Relaxed structures: HfO2

Biaxial strain was applied to HfO2 in the (001) plane. Positive strain is tensile. The atoms and the rest of the lattice relaxed, so that the only stress is the imposed one.

HfO2 (P42/nmc), +0.75% biaxial strain in the (001) plane, relaxed in LDA (VASP):
{"group": "P4_2/nmc", "origin": 2, "cell": {"a": 3.554, "c": 5.059}, "sites": [["Hf", "2b", 0.25, 0.75, 0.75], ["O", "4d", 0.25, 0.25, 0.4553]]}

HfO2 (P42/nmc), +1.5% biaxial strain in the (001) plane, relaxed in LDA (VASP):
{"group": "P4_2/nmc", "origin": 2, "cell": {"a": 3.58, "c": 5.045}, "sites": [["Hf", "2b", 0.25, 0.75, 0.75], ["O", "4d", 0.25, 0.25, 0.4541]]}

HfO2 (P42/nmc), +2.25% biaxial strain in the (001) plane, relaxed in LDA (VASP):
{"group": "P4_2/nmc", "origin": 2, "cell": {"a": 3.607, "c": 5.031}, "sites": [["Hf", "2b", 0.25, 0.75, 0.75], ["O", "4d", 0.25, 0.25, 0.4529]]}

HfO2 (P42/nmc), +2.25% biaxial strain in the (001) plane, other dimensions held, relaxed in LDA (VASP):
{"group": "P4_2/nmc", "origin": 2, "cell": {"a": 3.607, "c": 5.075}, "sites": [["Hf", "2b", 0.25, 0.75, 0.75], ["O", "4d", 0.25, 0.25, 0.4502]]}
